Crystal record: TaNb3Ni16Al4 (P-43m)

TaNb3Ni16Al4 was modelled from NbCo4Al (F-43m) by replacing Co by Ni, then replacing 25% of the Nb by Ta in an ordered pattern.

The geometry is from r2SCAN (our DFT code, 500 eV cutoff) under symmetry constraints. Single-point runs followed with BEEF-vdW (VASP). Values from the hybrid HSE06 (our DFT code) and the machine-learned potential PET-OMat-S follow a separate relaxation.

Computing times, on virtual CPUs of a shared AMD EPYC server
Method | k-points | One run
r2SCAN (our DFT code) | 5×5×5 | 1.8 min on 1 CPU
BEEF-vdW (VASP) | 5×5×5 | not given
r2SCAN+rVV10 (our DFT code) | 5×5×5 | 60 s on 1 CPU
HSE06 (our DFT code) | 5×5×5 | 1.7 min on 16 CPUs
PET-OMat-S | n/a | under 1 s on 1 CPU
One run is the wall time to compute the 24-atom cell from scratch, at fixed geometry with those k-points, plus any analysis of its bands, orbitals and charges, which differs between methods.

The properties listed below are for a state with no moment on Ni. HSE06 tends to make a metal's bands too wide and its moments too large, so a GGA is often nearer to measurement. BEEF-vdW is a GGA with nonlocal correlation for dispersion forces, fitted with surface chemistry in mind. The density of states is a broadened average over interpolated bands, and can be 20% or more from the value at the Fermi level itself.

data_TaNb3Ni16Al4
_symmetry_space_group_name_H-M 'P-43m'
_symmetry_Int_Tables_number 215
_cell_length_a 6.634
_cell_length_b 6.634
_cell_length_c 6.634
_cell_angle_alpha 90
_cell_angle_beta 90
_cell_angle_gamma 90
loop_
_atom_site_label
_atom_site_fract_x
_atom_site_fract_y
_atom_site_fract_z
Al1 0.25 0.25 0.75
Ni1 0.375 0.375 0.375
Ni2 0.1243 0.1243 0.3741
Ta1 0 0 0
Nb1 0 0.5 0.5

Formation energy (eV/atom): r2SCAN gives −0.306, HSE06 gives −0.212, PET-OMat-S gives −0.323
Volume per atom (Å³): r2SCAN gives 12.16, HSE06 gives 12.12, PET-OMat-S gives 12.44
Density of states within 0.4 eV of E_F (states/eV per atom): r2SCAN gives 0.83, HSE06 gives 0.62, BEEF-vdW gives 0.91

It has no band gap in r2SCAN, and the states at the Fermi level are mainly Ni d. It has none in HSE06 either.

At 0 K, PBEsol in our DFT code finds it unstable, with imaginary vibration at the zone centre (down to 80i cm⁻¹).